BaAg2SiS2Te2 (C2)

The starting structure is a calculated one from the Open Quantum Materials Database.

Method
Structure relaxed by HSE06 in our DFT code. Relaxed separately: r2SCAN (our DFT code) and the machine-learned potential SevenNet-l3i5.

Computing times, on virtual CPUs of a shared AMD EPYC server
Method | k-points | One run
HSE06 (our DFT code) | 5×5×5 | 2.1 min on 4 CPUs
HSE06 (VASP) | 3×3×3 | not given
r2SCAN (our DFT code) | 5×5×5 | 2.1 min on 1 CPU
MS2 (GPAW) | 5×5×5 | not given
r2SCAN-L (VASP) | 5×5×5 | not given
SevenNet-l3i5 | n/a | under 1 s on 1 CPU
One run is the wall time to compute the 8-atom cell from scratch, at fixed geometry with those k-points, plus any analysis of its bands, orbitals and charges, which differs between methods. Semilocal runs correct the energies, forces and stresses of HSE06 (VASP) for a coarse k-mesh, and a single run's time leaves them out.

Spin-orbit coupling is left out of the properties listed below, though the crystal holds Te. The formation energy's elemental references include the S8 molecule.

Structure
data_BaAg2SiS2Te2
_symmetry_space_group_name_H-M 'C2'
_symmetry_Int_Tables_number 5
_cell_length_a 9.896
_cell_length_b 8.392
_cell_length_c 7.161
_cell_angle_alpha 90
_cell_angle_beta 130.95
_cell_angle_gamma 90
loop_
_atom_site_label
_atom_site_fract_x
_atom_site_fract_y
_atom_site_fract_z
Si1 0 0.1332 0.5
S1 0.3331 0.4967 0.5252
Ag1 0 0.9895 0
Ag2 0 0.3692 0
Te1 0.3023 0.8091 0.1229
Ba1 0 0.6651 0.5

Properties
Band gap (eV): HSE06 gives 1.72, r2SCAN gives 1.10
Formation energy (eV/atom): HSE06 gives −0.829, r2SCAN gives −0.840, SevenNet-l3i5 gives −0.714
Volume per atom (Å³): HSE06 gives 28.07, r2SCAN gives 27.71, SevenNet-l3i5 gives 28.21
Harmonic-mean electron mass (m_e): r2SCAN gives 0.490
Harmonic-mean hole mass (m_e): r2SCAN gives 0.47

In HSE06 the gap is direct. Local-orbital WC in the program PySCF disagrees on the harmonic-mean electron mass, giving 0.198 m_e. PBEsol in our DFT code disagrees on the band gap, giving 0.52 eV.

Stability
At 0 K, PBEsol in our DFT code finds it unstable, with imaginary vibration at the zone centre (down to 36i cm⁻¹).